Computed properties of BaSrIr2Rh4In8 (P2/m)

This crystal was built from BaIrRh2In4 (R-3m) by replacing 50% of the Ba by Sr in an ordered pattern.

The geometry is from r2SCAN (our DFT code, 500 eV cutoff) under symmetry constraints. Values from the hybrid HSE06 (our DFT code), PBEsol (our DFT code) and the machine-learned potential PET-OMat-S follow a separate relaxation.

Computing times, on virtual CPUs of a shared AMD EPYC server
Method | k-points | One run
r2SCAN (our DFT code) | 7×4×3 | 59 s on 2 CPUs
r2SCAN (VASP) | 7×4×3 | not given
PBEsol (our DFT code) | 7×4×3 | 96 s on 1 CPU
r2SCAN+SOC (our DFT code) | 7×4×3 | 68 s on 6 CPUs
HSE06 (our DFT code) | 7×4×3 | 67 s on 8 CPUs
PET-OMat-S | n/a | under 1 s on 1 CPU
One run is the wall time to compute the 16-atom cell from scratch, at fixed geometry with those k-points, plus any analysis of its bands, orbitals and charges, which differs between methods.

HSE06 tends to make a metal's bands too wide and its moments too large, so a GGA is often nearer to measurement. The density of states is a broadened average over interpolated bands, and can be 20% or more from the value at the Fermi level itself.

Monoclinic, P2/m (No. 10), with a = 7.803 Å, b = 4.502 Å, c = 10.406 Å, β = 104.4°
Rh 2m (0.227, 0, 0.6831), 2n (0.274, 1/2, 0.3224)
In 2m (0.134, 0, 0.4044), 2n (0.366, 1/2, 0.5996), 2n (0.087, 1/2, 0.7757), 2m (0.405, 0, 0.2257)
Sr 1a (0, 0, 0)
Ba 1e (1/2, 1/2, 0)
Ir 1f (0, 1/2, 1/2), 1g (1/2, 0, 1/2)

Property | r2SCAN | HSE06 | PBEsol | PET-OMat-S
Formation energy (eV/atom) | −0.408 | −0.460 | −0.309 | −0.297
Volume per atom (Å³) | 22.13 | 22.11 | 21.53 | 22.56
Bulk modulus (GPa) | n/a | n/a | 77 | 67
Density of states within 0.4 eV of E_F (states/eV per atom) | 0.51 | 0.40 | 0.53 | n/a
Shear modulus (GPa) | n/a | n/a | 42 | 34
Debye temperature from elasticity (K) | n/a | n/a | 252 | 228

It has no band gap in r2SCAN. It has none in HSE06 either.

At 0 K, PBEsol finds no imaginary vibration at the zone centre.